Relaxed structures: PbZnSeTe

In PbZnSeTe, every Pb atom was replaced by Mg, Cd or Sn. Each began in the structure of PbZnSeTe, and the atoms and the lattice relaxed within its symmetry.

CdZnSeTe (R3m), unstable to distortion according to a learned potential, relaxed in PBEsol (VASP):
{"group": "R3m", "cell": {"a": 3.946, "c": 20.043}, "sites": [["Cd", "3a", 0, 0, 0.0063], ["Se", "3a", 0, 0, 0.7565], ["Te", "3a", 0, 0, 0.2438], ["Zn", "3a", 0, 0, 0.4934]]}

CdZnSeTe (R3m), held on the lattice of PbZnSeTe, relaxed in PBEsol (VASP):
{"group": "R3m", "cell": {"a": 4.13, "c": 20.608}, "sites": [["Cd", "3a", 0, 0, 0.0118], ["Se", "3a", 0, 0, 0.7489], ["Te", "3a", 0, 0, 0.2379], ["Zn", "3a", 0, 0, 0.5014]]}
